Relaxed structures: VSb2

Biaxial strain was applied to VSb2 in the (110) plane. Positive strain is tensile. The atoms and the rest of the lattice relaxed, so that the only stress is the imposed one.

VSb2 (I4/mcm), relaxed in SG4 (VASP):
{"group": "I4/mcm", "cell": {"a": 6.506, "c": 5.492}, "sites": [["Sb", "8h", 0.1571, 0.3429, 0], ["V", "4a", 0, 0, 0.25]]}

VSb2 (I4/mcm), relaxed in r2SCAN+D3(BJ) (our DFT code):
{"group": "I4/mcm", "cell": {"a": 6.524, "c": 5.53}, "sites": [["Sb", "8h", 0.1562, 0.3438, 0.5], ["V", "4a", 0, 0, 0.25]]}

VSb2 (I4/mcm), -1% biaxial strain in the (110) plane, relaxed in r2SCAN (our DFT code):
{"group": "Fmmm", "cell": {"a": 5.521, "b": 9.195, "c": 9.338}, "sites": [["Sb", "8h", 0, 0.1565, 0.5], ["Sb", "8i", 0, 0, 0.1558], ["V", "8f", 0.25, 0.25, 0.25]]}

VSb2 (I4/mcm), -1% biaxial strain in the (110) plane, relaxed in PBEsol (our DFT code):
{"group": "Fmmm", "cell": {"a": 5.458, "b": 9.12, "c": 9.267}, "sites": [["Sb", "8h", 0, 0.1575, 0.5], ["Sb", "8i", 0, 0, 0.1567], ["V", "8f", 0.25, 0.25, 0.25]]}

VSb2 (I4/mcm), -1% biaxial strain in the (110) plane, relaxed in LDA (VASP):
{"group": "Fmmm", "cell": {"a": 5.432, "b": 9.063, "c": 9.213}, "sites": [["Sb", "8h", 0, 0.158, 0], ["Sb", "8i", 0, 0, 0.3428], ["V", "8f", 0.25, 0.25, 0.25]]}

VSb2 (I4/mcm), -1% biaxial strain in the (110) plane, relaxed in r2SCAN+D3(BJ) (our DFT code):
{"group": "Fmmm", "cell": {"a": 5.475, "b": 9.133, "c": 9.274}, "sites": [["Sb", "8h", 0, 0.1566, 0.5], ["Sb", "8i", 0, 0, 0.1558], ["V", "8f", 0.25, 0.25, 0.25]]}

VSb2 (I4/mcm), -1% biaxial strain in the (110) plane, relaxed in HSE06 (our DFT code):
{"group": "Fmmm", "cell": {"a": 5.459, "b": 9.129, "c": 9.265}, "sites": [["Sb", "8h", 0, 0.1557, 0.5], ["Sb", "8i", 0, 0, 0.155], ["V", "8f", 0.25, 0.25, 0.25]]}

VSb2 (I4/mcm), -1% biaxial strain in the (110) plane, relaxed in HISS (our DFT code):
{"group": "Fmmm", "cell": {"a": 5.436, "b": 9.101, "c": 9.232}, "sites": [["Sb", "8h", 0, 0.1548, 0], ["Sb", "8i", 0, 0, 0.3459], ["V", "8f", 0.25, 0.25, 0.25]]}

VSb2 (I4/mcm), -2% biaxial strain in the (110) plane, relaxed in r2SCAN (our DFT code):
{"group": "Fmmm", "cell": {"a": 5.465, "b": 9.102, "c": 9.389}, "sites": [["Sb", "8h", 0, 0.157, 0], ["Sb", "8i", 0, 0, 0.3446], ["V", "8f", 0.25, 0.25, 0.25]]}

VSb2 (I4/mcm), -2% biaxial strain in the (110) plane, relaxed in PBEsol (our DFT code):
{"group": "Fmmm", "cell": {"a": 5.403, "b": 9.028, "c": 9.323}, "sites": [["Sb", "8h", 0, 0.158, 0.5], ["Sb", "8i", 0, 0, 0.1563], ["V", "8f", 0.25, 0.25, 0.25]]}

VSb2 (I4/mcm), -2% biaxial strain in the (110) plane, relaxed in LDA (VASP):
{"group": "Fmmm", "cell": {"a": 5.377, "b": 8.971, "c": 9.27}, "sites": [["Sb", "8h", 0, 0.1584, 0], ["Sb", "8i", 0, 0, 0.3432], ["V", "8f", 0.25, 0.25, 0.25]]}

VSb2 (I4/mcm), -2% biaxial strain in the (110) plane, relaxed in r2SCAN+D3(BJ) (our DFT code):
{"group": "Fmmm", "cell": {"a": 5.42, "b": 9.041, "c": 9.325}, "sites": [["Sb", "8h", 0, 0.1571, 0], ["Sb", "8i", 0, 0, 0.3446], ["V", "8f", 0.25, 0.25, 0.25]]}

VSb2 (I4/mcm), -2% biaxial strain in the (110) plane, relaxed in HSE06 (our DFT code):
{"group": "Fmmm", "cell": {"a": 5.404, "b": 9.037, "c": 9.309}, "sites": [["Sb", "8h", 0, 0.1562, 0], ["Sb", "8i", 0, 0, 0.3452], ["V", "8f", 0.25, 0.25, 0.25]]}

VSb2 (I4/mcm), -2% biaxial strain in the (110) plane, relaxed in HISS (our DFT code):
{"group": "Fmmm", "cell": {"a": 5.381, "b": 9.009, "c": 9.271}, "sites": [["Sb", "8h", 0, 0.1553, 0], ["Sb", "8i", 0, 0, 0.3461], ["V", "8f", 0.25, 0.25, 0.25]]}

VSb2 (I4/mcm), -3% biaxial strain in the (110) plane, relaxed in r2SCAN (our DFT code):
{"group": "Fmmm", "cell": {"a": 5.409, "b": 9.009, "c": 9.442}, "sites": [["Sb", "8h", 0, 0.1575, 0], ["Sb", "8i", 0, 0, 0.3449], ["V", "8f", 0.25, 0.25, 0.25]]}

VSb2 (I4/mcm), -3% biaxial strain in the (110) plane, relaxed in PBEsol (our DFT code):
{"group": "Fmmm", "cell": {"a": 5.348, "b": 8.936, "c": 9.38}, "sites": [["Sb", "8h", 0, 0.1585, 0.5], ["Sb", "8i", 0, 0, 0.1559], ["V", "8f", 0.25, 0.25, 0.25]]}

VSb2 (I4/mcm), -3% biaxial strain in the (110) plane, relaxed in LDA (VASP):
{"group": "Fmmm", "cell": {"a": 5.322, "b": 8.88, "c": 9.328}, "sites": [["Sb", "8h", 0, 0.1589, 0.5], ["Sb", "8i", 0, 0, 0.1563], ["V", "8f", 0.25, 0.25, 0.25]]}

VSb2 (I4/mcm), -3% biaxial strain in the (110) plane, relaxed in SG4 (VASP):
{"group": "Fmmm", "cell": {"a": 5.327, "b": 8.924, "c": 9.368}, "sites": [["Sb", "8h", 0, 0.1585, 0], ["Sb", "8i", 0, 0, 0.3442], ["V", "8f", 0.25, 0.25, 0.25]]}

VSb2 (I4/mcm), -3% biaxial strain in the (110) plane, relaxed in r2SCAN+D3(BJ) (our DFT code):
{"group": "Fmmm", "cell": {"a": 5.364, "b": 8.949, "c": 9.377}, "sites": [["Sb", "8h", 0, 0.1576, 0], ["Sb", "8i", 0, 0, 0.3449], ["V", "8f", 0.25, 0.25, 0.25]]}

VSb2 (I4/mcm), -3% biaxial strain in the (110) plane, relaxed in HSE06 (our DFT code):
{"group": "Fmmm", "cell": {"a": 5.349, "b": 8.944, "c": 9.36}, "sites": [["Sb", "8h", 0, 0.1568, 0], ["Sb", "8i", 0, 0, 0.3455], ["V", "8f", 0.25, 0.25, 0.25]]}

VSb2 (I4/mcm), -3% biaxial strain in the (110) plane, relaxed in HISS (our DFT code):
{"group": "Fmmm", "cell": {"a": 5.326, "b": 8.918, "c": 9.313}, "sites": [["Sb", "8h", 0, 0.1559, 0], ["Sb", "8i", 0, 0, 0.3463], ["V", "8f", 0.25, 0.25, 0.25]]}

VSb2 (I4/mcm), -3% biaxial strain in the (110) plane, other dimensions held, relaxed in r2SCAN (our DFT code):
{"group": "Fmmm", "cell": {"a": 5.409, "b": 9.009, "c": 9.288}, "sites": [["Sb", "8h", 0, 0.1571, 0], ["Sb", "8i", 0, 0, 0.3446], ["V", "8f", 0.25, 0.25, 0.25]]}

VSb2 (I4/mcm), -3% biaxial strain in the (110) plane, other dimensions held, relaxed in PBEsol (our DFT code):
{"group": "Fmmm", "cell": {"a": 5.348, "b": 8.936, "c": 9.212}, "sites": [["Sb", "8h", 0, 0.158, 0.5], ["Sb", "8i", 0, 0, 0.1562], ["V", "8f", 0.25, 0.25, 0.25]]}

VSb2 (I4/mcm), -3% biaxial strain in the (110) plane, other dimensions held, relaxed in LDA (VASP):
{"group": "Fmmm", "cell": {"a": 5.322, "b": 8.88, "c": 9.155}, "sites": [["Sb", "8h", 0, 0.1584, 0.5], ["Sb", "8i", 0, 0, 0.1567], ["V", "8f", 0.25, 0.25, 0.25]]}

VSb2 (I4/mcm), -3% biaxial strain in the (110) plane, other dimensions held, relaxed in r2SCAN+D3(BJ) (our DFT code):
{"group": "Fmmm", "cell": {"a": 5.364, "b": 8.949, "c": 9.225}, "sites": [["Sb", "8h", 0, 0.1572, 0], ["Sb", "8i", 0, 0, 0.3446], ["V", "8f", 0.25, 0.25, 0.25]]}

VSb2 (I4/mcm), -3% biaxial strain in the (110) plane, other dimensions held, relaxed in HSE06 (our DFT code):
{"group": "Fmmm", "cell": {"a": 5.349, "b": 8.944, "c": 9.221}, "sites": [["Sb", "8h", 0, 0.1564, 0], ["Sb", "8i", 0, 0, 0.3452], ["V", "8f", 0.25, 0.25, 0.25]]}

VSb2 (I4/mcm), -3% biaxial strain in the (110) plane, other dimensions held, relaxed in HISS (our DFT code):
{"group": "Fmmm", "cell": {"a": 5.326, "b": 8.918, "c": 9.193}, "sites": [["Sb", "8h", 0, 0.1557, 0], ["Sb", "8i", 0, 0, 0.346], ["V", "8f", 0.25, 0.25, 0.25]]}
